Relaxed structures: Cs2AsTe3

One point defect at a time was put into Cs2AsTe3: As vacancy; Cs vacancy (7-fold site); Cs interstitial. The perfect cell has 24 atoms. Its lattice was held, and the atoms relaxed.

Cs2AsTe3 (P21/c), relaxed in r2SCAN:
{"group": "P2_1/c", "cell": {"a": 10.947, "b": 9.593, "c": 11.552, "beta": 118.95}, "sites": [["As", "4e", 0.4532, 0.6005, 0.9272], ["Cs", "4e", 0.2341, 0.1083, 0.0326], ["Cs", "4e", 0.2456, 0.5923, 0.2011], ["Te", "4e", 0.0277, 0.721, 0.834], ["Te", "4e", 0.193, 0.0047, 0.35], ["Te", "4e", 0.4984, 0.7184, 0.6073]]}

Cs2AsTe3 (P21/c), relaxed in PBEsol:
{"group": "P2_1/c", "cell": {"a": 10.682, "b": 9.302, "c": 11.302, "beta": 118.95}, "sites": [["As", "4e", 0.459, 0.602, 0.9244], ["Cs", "4e", 0.234, 0.1054, 0.0305], ["Cs", "4e", 0.2425, 0.5914, 0.1967], ["Te", "4e", 0.0228, 0.7274, 0.8298], ["Te", "4e", 0.192, 0.0092, 0.3459], ["Te", "4e", 0.4993, 0.2162, 0.8883]]}

Cs2AsTe3 (P21/c), relaxed in r2SCAN+D3(BJ):
{"group": "P2_1/c", "cell": {"a": 10.81, "b": 9.479, "c": 11.374, "beta": 118.72}, "sites": [["As", "4e", 0.4548, 0.6016, 0.9264], ["Cs", "4e", 0.2327, 0.108, 0.0307], ["Cs", "4e", 0.2462, 0.591, 0.2028], ["Te", "4e", 0.0265, 0.7241, 0.8365], ["Te", "4e", 0.1918, 0.0043, 0.3485], ["Te", "4e", 0.4989, 0.7167, 0.6096]]}

A neutral As vacancy in Cs2AsTe3 (P21/c), 24-atom cell, spin-polarized, relaxed in r2SCAN:
23
Lattice="0 -9.5928 0 -10.9469 0 -0.0139 -5.3427 0 -10.1153" pbc="T T T"
Cs -13.854 -1.01 -9.795
As -10.645 -3.865 -9.32
Te -11.495 -7.582 -8.993
Te -8.222 -4.637 -8.474
Te -6.412 -2.15 -8.406
Cs -14.783 -5.797 -8.089
Cs -9.79 -0.935 -7.058
Te -7.068 -7.543 -6.827
Te -5.31 -0.111 -6.664
Te -13.301 -2.406 -6
Cs -10.509 -5.837 -5.481
Cs -5.969 -3.679 -4.771
Te -3.03 -7.853 -4.587
As -2.527 -0.757 -3.987
Te -10.981 -9.502 -3.548
Te -9.333 -2.148 -3.321
Cs -6.568 -8.701 -3.062
Cs -1.561 -3.906 -1.989
Te -9.672 -6.869 -1.727
Te -7.914 -4.727 -1.466
Te -4.866 -2.168 -1.106
As -5.555 -5.825 -0.64
Cs -2.468 -8.489 -0.401

A neutral As vacancy in Cs2AsTe3 (P21/c), 24-atom cell, spin-polarized, relaxed in PBEsol:
23
Lattice="0 -9.3019 0 -10.6816 0 -0.0058 -5.206 0 -9.8923" pbc="T T T"
Cs -13.519 -0.972 -9.589
As -10.438 -3.703 -9.105
Te -11.206 -7.383 -8.75
Te -8.023 -4.557 -8.264
Te -6.231 -2.114 -8.2
Cs -14.4 -5.578 -7.96
Cs -9.502 -0.892 -6.838
Te -6.877 -7.218 -6.664
Te -5.07 -0.07 -6.473
Te -12.976 -2.354 -5.917
Cs -10.264 -5.623 -5.336
Cs -5.8 -3.621 -4.709
Te -2.979 -7.57 -4.52
As -2.584 -0.773 -3.88
Te -10.778 -9.177 -3.411
Te -9.095 -2.126 -3.211
Cs -6.408 -8.422 -2.989
Cs -1.504 -3.836 -1.903
Te -9.485 -6.729 -1.718
Te -7.718 -4.551 -1.492
Te -4.718 -2.089 -1.176
As -5.356 -5.656 -0.637
Cs -2.411 -8.254 -0.334

A neutral As vacancy in Cs2AsTe3 (P21/c), 24-atom cell, spin-polarized, relaxed in r2SCAN+D3(BJ):
23
Lattice="0 -9.4791 0 -10.8095 0 -0.0435 -5.3031 0 -9.9958" pbc="T T T"
Cs -13.702 -0.988 -9.728
As -10.551 -3.807 -9.221
Te -11.382 -7.499 -8.865
Te -8.132 -4.599 -8.38
Te -6.331 -2.134 -8.34
Cs -14.62 -5.68 -7.999
Cs -9.669 -0.914 -7.002
Te -7.011 -7.43 -6.728
Te -5.237 -0.098 -6.591
Te -13.14 -2.377 -5.977
Cs -10.396 -5.726 -5.413
Cs -5.89 -3.695 -4.745
Te -3 -7.692 -4.517
As -2.545 -0.729 -3.937
Te -10.86 -9.387 -3.517
Te -9.23 -2.16 -3.321
Cs -6.485 -8.609 -3.022
Cs -1.584 -3.945 -2.019
Te -9.579 -6.821 -1.707
Te -7.827 -4.671 -1.476
Te -4.788 -2.125 -1.133
As -5.472 -5.768 -0.649
Cs -2.432 -8.379 -0.388

A neutral Cs vacancy (7-fold site) in Cs2AsTe3 (P21/c), 24-atom cell, relaxed in r2SCAN:
23
Lattice="0 -9.5928 0 -10.9469 0 -0.0139 -5.3427 0 -10.1153" pbc="T T T"
Cs -13.725 -0.79 -10.114
As -10.655 -3.85 -9.414
Te -11.409 -7.418 -8.815
Te -8.268 -4.841 -8.472
Te -6.54 -2.692 -8.448
Cs -14.758 -5.655 -8.076
Cs -9.648 -0.901 -7.059
Te -5.111 -9.553 -6.786
Te -6.9 -7.491 -6.737
Te -13.01 -2.648 -6.292
As -13.737 -8.577 -5.752
Cs -10.53 -5.835 -5.284
Cs -5.791 -3.622 -4.677
As -2.56 -1.013 -4.374
Te -3.414 -6.863 -3.975
Te -11.097 -0.101 -3.514
Te -9.459 -2.318 -3.423
Cs -1.611 -3.993 -1.972
Te -9.713 -6.948 -1.649
Te -8.001 -4.805 -1.478
Te -4.826 -2.096 -1.085
As -5.618 -5.848 -0.681
Cs -2.502 -8.54 -0.399

A neutral Cs vacancy (7-fold site) in Cs2AsTe3 (P21/c), 24-atom cell, relaxed in PBEsol:
23
Lattice="0 -9.3019 0 -10.6816 0 -0.0058 -5.206 0 -9.8923" pbc="T T T"
Cs -13.366 -0.764 -9.849
As -10.47 -3.732 -9.22
Te -11.077 -7.188 -8.593
Te -8.081 -4.753 -8.247
Te -6.345 -2.571 -8.232
Cs -14.396 -5.495 -7.928
Cs -9.381 -0.867 -6.849
Te -4.98 -0.012 -6.657
Te -6.756 -7.206 -6.585
Te -12.687 -2.555 -6.228
As -13.323 -8.289 -5.64
Cs -10.32 -5.606 -5.155
Cs -5.636 -3.531 -4.589
As -2.563 -0.99 -4.259
Te -3.367 -6.65 -3.823
Te -10.824 -0.032 -3.409
Te -9.185 -2.283 -3.263
Cs -1.581 -3.881 -1.887
Te -9.532 -6.826 -1.668
Te -7.822 -4.647 -1.488
Te -4.721 -1.98 -1.106
As -5.411 -5.7 -0.752
Cs -2.399 -8.311 -0.345

A neutral Cs vacancy (7-fold site) in Cs2AsTe3 (P21/c), 24-atom cell, relaxed in r2SCAN+D3(BJ):
23
Lattice="0 -9.4791 0 -10.8095 0 -0.0435 -5.3031 0 -9.9958" pbc="T T T"
Cs -13.601 -0.812 -9.988
As -10.558 -3.787 -9.342
Te -11.286 -7.346 -8.728
Te -8.173 -4.771 -8.386
Te -6.441 -2.623 -8.4
Cs -14.605 -5.595 -8.003
Cs -9.539 -0.888 -7.013
Te -5.094 -9.437 -6.678
Te -6.871 -7.368 -6.587
Te -12.853 -2.636 -6.261
As -13.58 -8.455 -5.698
Cs -10.421 -5.768 -5.24
Cs -5.731 -3.596 -4.669
As -2.551 -1.008 -4.308
Te -3.431 -6.796 -3.854
Te -10.95 -0.08 -3.492
Te -9.304 -2.289 -3.415
Cs -1.597 -3.948 -1.989
Te -9.611 -6.908 -1.653
Te -7.909 -4.757 -1.512
Te -4.776 -2.035 -1.134
As -5.526 -5.792 -0.721
Cs -2.428 -8.443 -0.35

A neutral Cs interstitial in Cs2AsTe3 (P21/c), 24-atom cell, relaxed in r2SCAN:
25
Lattice="0 -9.5928 0 -10.9469 0 -0.0139 -5.3427 0 -10.1153" pbc="T T T"
Te -11.367 -7.569 -9.456
Cs -13.92 -0.974 -9.545
As -10.815 -3.9 -9.297
Te -8.347 -5.17 -8.552
Cs -14.781 -5.9 -8.168
Te -6.484 -3.157 -7.945
Te -6.953 -7.82 -7.257
Cs -9.485 -1.037 -6.96
Te -5.248 -0.377 -6.486
Te -12.778 -2.679 -6.158
As -13.943 -8.7 -5.822
Cs -11.273 -6.174 -5.829
Cs -7.788 -5.252 -4.892
As -2.345 -0.92 -4.323
Te -3.701 -6.868 -4.108
Cs -4.97 -3.252 -4.039
Te -10.906 -9.416 -3.591
Cs -6.675 -8.89 -2.991
Te -9.233 -2.123 -3.013
Te -9.82 -6.82 -2.078
Cs -1.458 -3.816 -1.742
Te -8.11 -4.521 -1.299
As -5.652 -5.571 -0.908
Cs -2.383 -8.436 -0.748
Te -4.749 -1.861 -0.553

A neutral Cs interstitial in Cs2AsTe3 (P21/c), 24-atom cell, relaxed in PBEsol:
25
Lattice="0 -9.3019 0 -10.6816 0 -0.0058 -5.206 0 -9.8923" pbc="T T T"
Te -10.951 -7.454 -9.395
Cs -13.741 -0.806 -9.371
As -10.738 -3.787 -8.986
Te -8.16 -5.048 -8.362
Cs -14.364 -5.726 -7.944
Te -6.231 -3.054 -7.763
Te -6.799 -7.555 -7.193
Cs -9.166 -1.071 -6.718
Te -5.14 -0.467 -6.333
Te -12.464 -2.605 -6.176
As -13.609 -8.425 -5.676
Cs -10.963 -6 -5.746
Cs -7.509 -5.129 -4.784
As -2.229 -0.947 -4.234
Te -3.648 -6.592 -3.963
Cs -4.864 -3.081 -3.805
Te -10.593 -9.082 -3.57
Cs -6.566 -8.617 -3.014
Te -8.978 -2.159 -2.898
Te -9.598 -6.599 -2.011
Cs -1.475 -3.697 -1.673
Te -7.878 -4.381 -1.24
As -5.336 -5.352 -0.904
Cs -2.278 -8.264 -0.797
Te -4.893 -1.632 -0.334

A neutral Cs interstitial in Cs2AsTe3 (P21/c), 24-atom cell, relaxed in r2SCAN+D3(BJ):
25
Lattice="0 -9.4791 0 -10.8095 0 -0.0435 -5.3031 0 -9.9958" pbc="T T T"
Cs -13.848 -0.907 -9.49
Te -11.243 -7.514 -9.35
As -10.759 -3.852 -9.179
Te -8.255 -5.109 -8.461
Cs -14.577 -5.802 -8.05
Te -6.384 -3.094 -7.879
Te -6.873 -7.722 -7.223
Cs -9.372 -1.021 -6.902
Te -5.204 -0.405 -6.399
Te -12.636 -2.656 -6.16
As -13.772 -8.595 -5.791
Cs -11.111 -6.088 -5.779
Cs -7.66 -5.234 -4.836
As -2.318 -0.924 -4.268
Te -3.671 -6.759 -4.052
Cs -4.938 -3.201 -3.968
Te -10.758 -9.296 -3.592
Cs -6.603 -8.791 -2.967
Te -9.114 -2.137 -3.018
Te -9.715 -6.741 -2.035
Cs -1.488 -3.784 -1.761
Te -8.017 -4.454 -1.274
As -5.562 -5.518 -0.912
Cs -2.357 -8.361 -0.765
Te -4.737 -1.803 -0.536
